Relaxed structures: AgCu4Al5

One point defect at a time was put into AgCu4Al5: Cu vacancy (11-fold site); Cu vacancy (12-fold site). The perfect cell has 30 atoms. Its lattice was held, and the atoms relaxed.

A neutral Cu vacancy (11-fold site) in AgCu4Al5 (C2/m), 30-atom cell, relaxed in PBE (GPAW):
29
Lattice="-4.1199 0 5.7996 2.1503 -6.1797 5.7956 2.1503 6.1797 5.7956" pbc="T T T"
Cu -0.599 0 2.61
Al 1.439 -4.222 4.171
Cu -0.014 -2.074 4.202
Al 1.527 0 4.208
Cu -0.014 2.074 4.202
Al 1.439 4.222 4.171
Al -1.505 0 4.955
Ag 2.143 -2.102 5.784
Ag 2.143 2.102 5.784
Al -0.467 -2.032 6.665
Al -0.467 2.032 6.665
Cu -1.871 0 7.43
Al 2.703 0 7.485
Cu 1.565 -2.088 8.389
Cu 1.565 2.088 8.389
Al 0.086 -4.121 8.675
Al 0.086 4.121 8.675
Al 0.245 0 8.908
Cu -1.376 -2.055 8.995
Cu -1.376 2.055 8.995
Al 0.646 -2.117 10.742
Al 0.646 2.117 10.742
Ag 4.283 0 11.57
Al 1.675 0 12.256
Al -1.311 -4.15 13.192
Cu 0.168 -2.025 13.192
Cu 0.168 2.025 13.192
Al -1.311 4.15 13.192
Cu 0.813 0 14.722

A neutral Cu vacancy (12-fold site) in AgCu4Al5 (C2/m), 30-atom cell, relaxed in PBE (GPAW):
29
Lattice="-4.1199 0 5.7996 2.1503 -6.1797 5.7956 2.1503 6.1797 5.7956" pbc="T T T"
Cu -0.576 -0.011 2.616
Al 1.52 -4.12 4.155
Cu -0.013 -2.047 4.183
Al 1.541 0.056 4.155
Al 1.541 4.063 4.155
Cu -0.062 2.06 4.288
Al -1.5 0.005 4.947
Ag 2.141 -6.119 5.798
Ag 2.141 -2.121 5.798
Al -0.46 -2.059 6.647
Al -0.539 2.06 6.778
Cu -1.952 -0.036 7.377
Cu 1.574 -2.049 8.412
Cu 1.583 2.06 8.366
Al 0.094 -4.12 8.689
Al 0.046 0.082 8.728
Al 0.046 4.038 8.728
Cu -1.403 -2.037 8.981
Cu 2.137 -0.012 9.979
Al 0.65 -2.065 10.742
Al 0.691 2.06 10.732
Ag -1.912 2.06 11.494
Al 1.69 -0.001 12.443
Al -1.369 0 13.142
Al -1.369 4.12 13.142
Cu 0.198 -2.024 13.172
Cu 0.178 2.06 13.18
Al -1.193 -4.12 13.382
Cu 0.747 -0.023 14.776
